Relaxed structures: Mg3CdZn4S8

In Mg3CdZn4S8, every S atom was replaced by Se or Te. Each began in the structure of Mg3CdZn4S8, and the atoms and the lattice relaxed within its symmetry.

Mg3CdZn4S8 (P3m1), relaxed in PBEsol:
{"group": "P3m1", "cell": {"a": 3.898, "c": 25.64}, "sites": [["Cd", "1b", "1/3", "2/3", 0.749], ["Mg", "1a", 0, 0, 0.9993], ["Mg", "1b", "1/3", "2/3", 0.1291], ["Mg", "1b", "1/3", "2/3", 0.3769], ["S", "1a", 0, 0, 0.0946], ["S", "1a", 0, 0, 0.5913], ["S", "1b", "1/3", "2/3", 0.2246], ["S", "1b", "1/3", "2/3", 0.4724], ["S", "1b", "1/3", "2/3", 0.8469], ["S", "1c", "2/3", "1/3", 0.3435], ["S", "1c", "2/3", "1/3", 0.7091], ["S", "1c", "2/3", "1/3", 0.9655], ["Zn", "1a", 0, 0, 0.5008], ["Zn", "1c", "2/3", "1/3", 0.2532], ["Zn", "1c", "2/3", "1/3", 0.6189], ["Zn", "1c", "2/3", "1/3", 0.875]]}

Mg3CdZn4Se8 (P3m1), relaxed in r2SCAN:
{"group": "P3m1", "cell": {"a": 4.114, "c": 27.046}, "sites": [["Cd", "1b", "1/3", "2/3", 0.7492], ["Mg", "1a", 0, 0, 0.9995], ["Mg", "1b", "1/3", "2/3", 0.1285], ["Mg", "1b", "1/3", "2/3", 0.3765], ["Se", "1a", 0, 0, 0.0946], ["Se", "1a", 0, 0, 0.5914], ["Se", "1b", "1/3", "2/3", 0.2238], ["Se", "1b", "1/3", "2/3", 0.4719], ["Se", "1b", "1/3", "2/3", 0.8471], ["Se", "1c", "2/3", "1/3", 0.3436], ["Se", "1c", "2/3", "1/3", 0.7098], ["Se", "1c", "2/3", "1/3", 0.9662], ["Zn", "1a", 0, 0, 0.5007], ["Zn", "1c", "2/3", "1/3", 0.2529], ["Zn", "1c", "2/3", "1/3", 0.6193], ["Zn", "1c", "2/3", "1/3", 0.8754]]}

Mg3CdZn4Se8 (P3m1), relaxed in PBEsol:
{"group": "P3m1", "cell": {"a": 4.093, "c": 26.943}, "sites": [["Cd", "1b", "1/3", "2/3", 0.7489], ["Mg", "1a", 0, 0, 0.9989], ["Mg", "1b", "1/3", "2/3", 0.1288], ["Mg", "1b", "1/3", "2/3", 0.3772], ["Se", "1a", 0, 0, 0.0942], ["Se", "1a", 0, 0, 0.5919], ["Se", "1b", "1/3", "2/3", 0.2244], ["Se", "1b", "1/3", "2/3", 0.4729], ["Se", "1b", "1/3", "2/3", 0.8463], ["Se", "1c", "2/3", "1/3", 0.3436], ["Se", "1c", "2/3", "1/3", 0.7099], ["Se", "1c", "2/3", "1/3", 0.9649], ["Zn", "1a", 0, 0, 0.5013], ["Zn", "1c", "2/3", "1/3", 0.2531], ["Zn", "1c", "2/3", "1/3", 0.6195], ["Zn", "1c", "2/3", "1/3", 0.8744]]}

Mg3CdZn4Te8 (P3m1), relaxed in PBEsol:
{"group": "P3m1", "cell": {"a": 4.41, "c": 29.122}, "sites": [["Cd", "1b", "1/3", "2/3", 0.7482], ["Mg", "1a", 0, 0, 0.9978], ["Mg", "1b", "1/3", "2/3", 0.129], ["Mg", "1b", "1/3", "2/3", 0.3788], ["Te", "1a", 0, 0, 0.0933], ["Te", "1a", 0, 0, 0.5932], ["Te", "1b", "1/3", "2/3", 0.2248], ["Te", "1b", "1/3", "2/3", 0.4747], ["Te", "1b", "1/3", "2/3", 0.8443], ["Te", "1c", "2/3", "1/3", 0.3436], ["Te", "1c", "2/3", "1/3", 0.711], ["Te", "1c", "2/3", "1/3", 0.9625], ["Zn", "1a", 0, 0, 0.5029], ["Zn", "1c", "2/3", "1/3", 0.2532], ["Zn", "1c", "2/3", "1/3", 0.6208], ["Zn", "1c", "2/3", "1/3", 0.8722]]}

Mg3CdZn4Se8 (P3m1), held on the lattice of Mg3CdZn4S8, relaxed in r2SCAN:
{"group": "P3m1", "cell": {"a": 3.919, "c": 25.754}, "sites": [["Cd", "1b", "1/3", "2/3", 0.7506], ["Mg", "1a", 0, 0, 0.0007], ["Mg", "1b", "1/3", "2/3", 0.129], ["Mg", "1b", "1/3", "2/3", 0.3765], ["Se", "1a", 0, 0, 0.0952], ["Se", "1a", 0, 0, 0.5906], ["Se", "1b", "1/3", "2/3", 0.2238], ["Se", "1b", "1/3", "2/3", 0.4713], ["Se", "1b", "1/3", "2/3", 0.8483], ["Se", "1c", "2/3", "1/3", 0.3434], ["Se", "1c", "2/3", "1/3", 0.7087], ["Se", "1c", "2/3", "1/3", 0.9672], ["Zn", "1a", 0, 0, 0.4993], ["Zn", "1c", "2/3", "1/3", 0.2522], ["Zn", "1c", "2/3", "1/3", 0.6177], ["Zn", "1c", "2/3", "1/3", 0.8759]]}

Mg3CdZn4Se8 (P3m1), held on the lattice of Mg3CdZn4S8, relaxed in PBEsol:
{"group": "P3m1", "cell": {"a": 3.898, "c": 25.64}, "sites": [["Cd", "1b", "1/3", "2/3", 0.7503], ["Mg", "1a", 0, 0, 0.0003], ["Mg", "1b", "1/3", "2/3", 0.1294], ["Mg", "1b", "1/3", "2/3", 0.3772], ["Se", "1a", 0, 0, 0.0949], ["Se", "1a", 0, 0, 0.591], ["Se", "1b", "1/3", "2/3", 0.2243], ["Se", "1b", "1/3", "2/3", 0.4722], ["Se", "1b", "1/3", "2/3", 0.8477], ["Se", "1c", "2/3", "1/3", 0.3434], ["Se", "1c", "2/3", "1/3", 0.7087], ["Se", "1c", "2/3", "1/3", 0.9661], ["Zn", "1a", 0, 0, 0.4998], ["Zn", "1c", "2/3", "1/3", 0.2523], ["Zn", "1c", "2/3", "1/3", 0.6179], ["Zn", "1c", "2/3", "1/3", 0.875]]}
